Relaxed structures: Hf2BTe

In Hf2BTe, every Hf atom was replaced by Ti or Zr. Each began in the structure of Hf2BTe, and the atoms and the lattice relaxed within its symmetry.

Hf2BTe (R-3m), relaxed in LDA (VASP):
{"group": "R-3m", "cell": {"a": 3.56, "c": 19.652}, "sites": [["B", "3a", 0, 0, 0], ["Hf", "6c", 0, 0, 0.2728], ["Te", "3b", 0, 0, 0.5]]}

Hf2BTe (R-3m), relaxed in SOGGA (VASP):
{"group": "R-3m", "cell": {"a": 3.57, "c": 19.764}, "sites": [["B", "3a", 0, 0, 0], ["Hf", "6c", 0, 0, 0.2727], ["Te", "3b", 0, 0, 0.5]]}

Hf2BTe (R-3m), relaxed in HSE12s (our DFT code):
{"group": "R-3m", "cell": {"a": 3.624, "c": 19.907}, "sites": [["B", "3a", 0, 0, 0], ["Hf", "6c", 0, 0, 0.2729], ["Te", "3b", 0, 0, 0.5]]}

Hf2BTe (R-3m), relaxed in HSE06 (our DFT code):
{"group": "R-3m", "cell": {"a": 3.622, "c": 19.907}, "sites": [["B", "3a", 0, 0, 0], ["Hf", "6c", 0, 0, 0.2729], ["Te", "3b", 0, 0, 0.5]]}

Hf2BTe (R-3m), relaxed in WC (SIESTA):
{"group": "R-3m", "cell": {"a": 3.601, "c": 19.873}, "sites": [["B", "3a", 0, 0, 0], ["Hf", "6c", 0, 0, 0.2733], ["Te", "3b", 0, 0, 0.5]]}

Ti2BTe (R-3m), relaxed in PBEsol (our DFT code):
{"group": "R-3m", "cell": {"a": 3.406, "c": 18.859}, "sites": [["B", "3a", 0, 0, 0], ["Te", "3b", 0, 0, 0.5], ["Ti", "6c", 0, 0, 0.2742]]}

Ti2BTe (R-3m), relaxed in LDA (VASP):
{"group": "R-3m", "cell": {"a": 3.383, "c": 18.685}, "sites": [["B", "3a", 0, 0, 0], ["Te", "3b", 0, 0, 0.5], ["Ti", "6c", 0, 0, 0.274]]}

Ti2BTe (R-3m), relaxed in SOGGA (VASP):
{"group": "R-3m", "cell": {"a": 3.392, "c": 18.83}, "sites": [["B", "3a", 0, 0, 0], ["Te", "3b", 0, 0, 0.5], ["Ti", "6c", 0, 0, 0.2741]]}

Ti2BTe (R-3m), relaxed in HSE06 (our DFT code):
{"group": "R-3m", "cell": {"a": 3.423, "c": 18.873}, "sites": [["B", "3a", 0, 0, 0], ["Te", "3b", 0, 0, 0.5], ["Ti", "6c", 0, 0, 0.2743]]}

Ti2BTe (R-3m), relaxed in WC (SIESTA):
{"group": "R-3m", "cell": {"a": 3.42, "c": 19.066}, "sites": [["B", "3a", 0, 0, 0], ["Te", "3b", 0, 0, 0.5], ["Ti", "6c", 0, 0, 0.2751]]}

Zr2BTe (R-3m), relaxed in PBEsol (our DFT code):
{"group": "R-3m", "cell": {"a": 3.617, "c": 20.007}, "sites": [["B", "3a", 0, 0, 0], ["Te", "3b", 0, 0, 0.5], ["Zr", "6c", 0, 0, 0.2714]]}

Zr2BTe (R-3m), relaxed in LDA (VASP):
{"group": "R-3m", "cell": {"a": 3.598, "c": 19.88}, "sites": [["B", "3a", 0, 0, 0], ["Te", "3b", 0, 0, 0.5], ["Zr", "6c", 0, 0, 0.2713]]}

Zr2BTe (R-3m), relaxed in SOGGA (VASP):
{"group": "R-3m", "cell": {"a": 3.604, "c": 19.97}, "sites": [["B", "3a", 0, 0, 0], ["Te", "3b", 0, 0, 0.5], ["Zr", "6c", 0, 0, 0.2713]]}

Zr2BTe (R-3m), relaxed in HSE12s (our DFT code):
{"group": "R-3m", "cell": {"a": 3.647, "c": 20.057}, "sites": [["B", "3a", 0, 0, 0], ["Te", "3b", 0, 0, 0.5], ["Zr", "6c", 0, 0, 0.2716]]}

Zr2BTe (R-3m), relaxed in HSE06 (our DFT code):
{"group": "R-3m", "cell": {"a": 3.646, "c": 20.068}, "sites": [["B", "3a", 0, 0, 0], ["Te", "3b", 0, 0, 0.5], ["Zr", "6c", 0, 0, 0.2716]]}

Zr2BTe (R-3m), relaxed in WC (SIESTA):
{"group": "R-3m", "cell": {"a": 3.634, "c": 20.119}, "sites": [["B", "3a", 0, 0, 0], ["Te", "3b", 0, 0, 0.5], ["Zr", "6c", 0, 0, 0.2719]]}

Ti2BTe (R-3m), held on the lattice of Hf2BTe, relaxed in r2SCAN (our DFT code):
{"group": "R-3m", "cell": {"a": 3.626, "c": 19.935}, "sites": [["B", "3a", 0, 0, 0], ["Te", "3b", 0, 0, 0.5], ["Ti", "6c", 0, 0, 0.2764]]}

Ti2BTe (R-3m), held on the lattice of Hf2BTe, relaxed in PBEsol (our DFT code):
{"group": "R-3m", "cell": {"a": 3.583, "c": 19.817}, "sites": [["B", "3a", 0, 0, 0], ["Te", "3b", 0, 0, 0.5], ["Ti", "6c", 0, 0, 0.2765]]}

Ti2BTe (R-3m), held on the lattice of Hf2BTe, relaxed in LDA (VASP):
{"group": "R-3m", "cell": {"a": 3.559, "c": 19.652}, "sites": [["B", "3a", 0, 0, 0], ["Te", "3b", 0, 0, 0.5], ["Ti", "6c", 0, 0, 0.2763]]}

Ti2BTe (R-3m), held on the lattice of Hf2BTe, relaxed in SOGGA (VASP):
{"group": "R-3m", "cell": {"a": 3.57, "c": 19.762}, "sites": [["B", "3a", 0, 0, 0], ["Te", "3b", 0, 0, 0.5], ["Ti", "6c", 0, 0, 0.2764]]}

Ti2BTe (R-3m), held on the lattice of Hf2BTe, relaxed in HSE06 (our DFT code):
{"group": "R-3m", "cell": {"a": 3.622, "c": 19.907}, "sites": [["B", "3a", 0, 0, 0], ["Te", "3b", 0, 0, 0.5], ["Ti", "6c", 0, 0, 0.2765]]}

Ti2BTe (R-3m), held on the lattice of Hf2BTe, relaxed in WC (SIESTA):
{"group": "R-3m", "cell": {"a": 3.601, "c": 19.871}, "sites": [["B", "3a", 0, 0, 0], ["Te", "3b", 0, 0, 0.5], ["Ti", "6c", 0, 0, 0.2772]]}
